Computed properties of CaMgV4O10 (Amm2)

CaMgV4O10 was built from MgV2O5 (Cmcm) by replacing 50% of the Mg by Ca in an ordered pattern.

The DFT code relaxed the cell in HSE06, with the DFT code's soft PAW datasets, plane waves to 420 eV, Gaussian smearing of 0.02 eV. A copy was also relaxed with r2SCAN and the machine-learned potential CHGNet 0.3.0.

Computing times, on virtual CPUs of a shared AMD EPYC server
Method | k-points | One run
HSE06 | 8×8×3 | 2.8 min on 12 CPUs
r2SCAN | 8×8×3 | 3.4 min on 2 CPUs
r2SCAN+D3(BJ) | 8×8×3 | 2.6 min on 1 CPU
Hartree-Fock | 4×4×2 | 5.5 min on 6 CPUs
CHGNet 0.3.0 | n/a | under 1 s on 1 CPU
One run is the wall time to compute the 16-atom cell from scratch, at fixed geometry with those k-points, plus any analysis of its bands, orbitals and charges, which differs between methods. Semilocal runs correct the energies, forces and stresses of Hartree-Fock for a coarse k-mesh, and a single run's time leaves them out.

Bulk CaMgV4O10 was computed with parallel spins. At its relaxed geometry under PBEsol, the lower of two antiparallel starts ends within 15 meV per magnetic atom, so the true order is left open.

The crystal is orthorhombic (Amm2). Its primitive cell in extended XYZ format, in Å:
16
Lattice="1.8437 -5.2342 0 1.8437 5.2342 0 0 0 11.1411" pbc="T T T"
O 1.844 2.289 2.785
O 1.844 -2.039 8.356
O 1.844 -4.718 7.035
O 1.844 4.685 4.331
O 1.844 4.685 1.24
O 1.844 -4.718 9.676
O 1.844 -2.781 0.766
O 1.844 2.736 10.222
O 1.844 2.736 6.49
O 1.844 -2.781 4.805
Ca 1.844 -4.153 2.785
Mg 1.844 4.122 8.356
V 1.844 -3.136 6.718
V 1.844 3.104 4.569
V 1.844 3.104 1.001
V 1.844 -3.136 9.993

Method | Band gap (eV) | Formation energy (eV/atom) | Spin moment per atom (μB) | Volume per atom (Å³)
HSE06 | 3.32 | −2.761 | 0.25 | 13.44
r2SCAN | 1.18 | −2.775 | 0.25 | 13.42
CHGNet 0.3.0 | n/a | n/a | n/a | 14.13

Hartree-Fock typically makes a semiconductor's gap 5.9 eV too wide. Hartree-Fock in a DFT program disagrees on the band gap, giving 14.06 eV. PBEsol+DMFT in the program w2dynamics has no result, as its self-consistent loop didn't settle.

At 0 K, PBEsol in a DFT program finds almost no stiffness against one strain.